Relaxed structures: Cr2Al

A uniaxial stress strained Cr2Al along [100]. Positive strain is tensile. The atoms and the rest of the lattice relaxed, so that the only stress is the imposed one.

Cr2Al (I4/mmm), relaxed in r2SCAN+rVV10:
{"group": "I4/mmm", "cell": {"a": 2.924, "c": 8.615}, "sites": [["Al", "2a", 0, 0, 0], ["Cr", "4e", 0, 0, 0.3152]]}

Cr2Al (I4/mmm), -2% uniaxial strain along [100], relaxed in r2SCAN:
{"group": "Immm", "cell": {"a": 2.87, "b": 2.942, "c": 8.691}, "sites": [["Al", "2a", 0, 0, 0], ["Cr", "4i", 0, 0, 0.3149]]}

Cr2Al (I4/mmm), -2% uniaxial strain along [100], relaxed in PBEsol:
{"group": "Immm", "cell": {"a": 2.864, "b": 2.937, "c": 8.628}, "sites": [["Al", "2a", 0, 0, 0], ["Cr", "4i", 0, 0, 0.315]]}

Cr2Al (I4/mmm), -2% uniaxial strain along [100], relaxed in r2SCAN+rVV10:
{"group": "Immm", "cell": {"a": 2.866, "b": 2.937, "c": 8.669}, "sites": [["Al", "2a", 0, 0, 0], ["Cr", "4i", 0, 0, 0.315]]}

Cr2Al (I4/mmm), -1% uniaxial strain along [100], relaxed in r2SCAN:
{"group": "Immm", "cell": {"a": 2.9, "b": 2.936, "c": 8.664}, "sites": [["Al", "2a", 0, 0, 0], ["Cr", "4i", 0, 0, 0.3149]]}

Cr2Al (I4/mmm), -1% uniaxial strain along [100], relaxed in PBEsol:
{"group": "Immm", "cell": {"a": 2.893, "b": 2.93, "c": 8.601}, "sites": [["Al", "2a", 0, 0, 0], ["Cr", "4i", 0, 0, 0.3151]]}

Cr2Al (I4/mmm), -1% uniaxial strain along [100], relaxed in r2SCAN+rVV10:
{"group": "Immm", "cell": {"a": 2.895, "b": 2.93, "c": 8.642}, "sites": [["Al", "2a", 0, 0, 0], ["Cr", "4i", 0, 0, 0.3151]]}

Cr2Al (I4/mmm), +1% uniaxial strain along [100], relaxed in r2SCAN:
{"group": "Immm", "cell": {"a": 2.923, "b": 2.958, "c": 8.608}, "sites": [["Al", "2a", 0, 0, 0], ["Cr", "4i", 0, 0, 0.3151]]}

Cr2Al (I4/mmm), +1% uniaxial strain along [100], relaxed in PBEsol:
{"group": "Immm", "cell": {"a": 2.916, "b": 2.952, "c": 8.546}, "sites": [["Al", "2a", 0, 0, 0], ["Cr", "4i", 0, 0, 0.3153]]}

Cr2Al (I4/mmm), +1% uniaxial strain along [100], relaxed in r2SCAN+rVV10:
{"group": "Immm", "cell": {"a": 2.918, "b": 2.953, "c": 8.586}, "sites": [["Al", "2a", 0, 0, 0], ["Cr", "4i", 0, 0, 0.3153]]}

Cr2Al (I4/mmm), +2% uniaxial strain along [100], relaxed in r2SCAN:
{"group": "Immm", "cell": {"a": 2.917, "b": 2.988, "c": 8.579}, "sites": [["Al", "2a", 0, 0, 0], ["Cr", "4i", 0, 0, 0.3153]]}

Cr2Al (I4/mmm), +2% uniaxial strain along [100], relaxed in PBEsol:
{"group": "Immm", "cell": {"a": 2.909, "b": 2.981, "c": 8.519}, "sites": [["Al", "2a", 0, 0, 0], ["Cr", "4i", 0, 0, 0.3154]]}

Cr2Al (I4/mmm), +2% uniaxial strain along [100], relaxed in r2SCAN+rVV10:
{"group": "Immm", "cell": {"a": 2.911, "b": 2.983, "c": 8.558}, "sites": [["Al", "2a", 0, 0, 0], ["Cr", "4i", 0, 0, 0.3154]]}

Cr2Al (I4/mmm), +2% uniaxial strain along [100], other dimensions held, relaxed in r2SCAN:
{"group": "Immm", "cell": {"a": 2.929, "b": 2.988, "c": 8.637}, "sites": [["Al", "2a", 0, 0, 0], ["Cr", "4i", 0, 0, 0.3149]]}

Cr2Al (I4/mmm), +2% uniaxial strain along [100], other dimensions held, relaxed in PBEsol:
{"group": "Immm", "cell": {"a": 2.922, "b": 2.981, "c": 8.574}, "sites": [["Al", "2a", 0, 0, 0], ["Cr", "4i", 0, 0, 0.3151]]}

Cr2Al (I4/mmm), +2% uniaxial strain along [100], other dimensions held, relaxed in r2SCAN+rVV10:
{"group": "Immm", "cell": {"a": 2.924, "b": 2.983, "c": 8.613}, "sites": [["Al", "2a", 0, 0, 0], ["Cr", "4i", 0, 0, 0.3151]]}
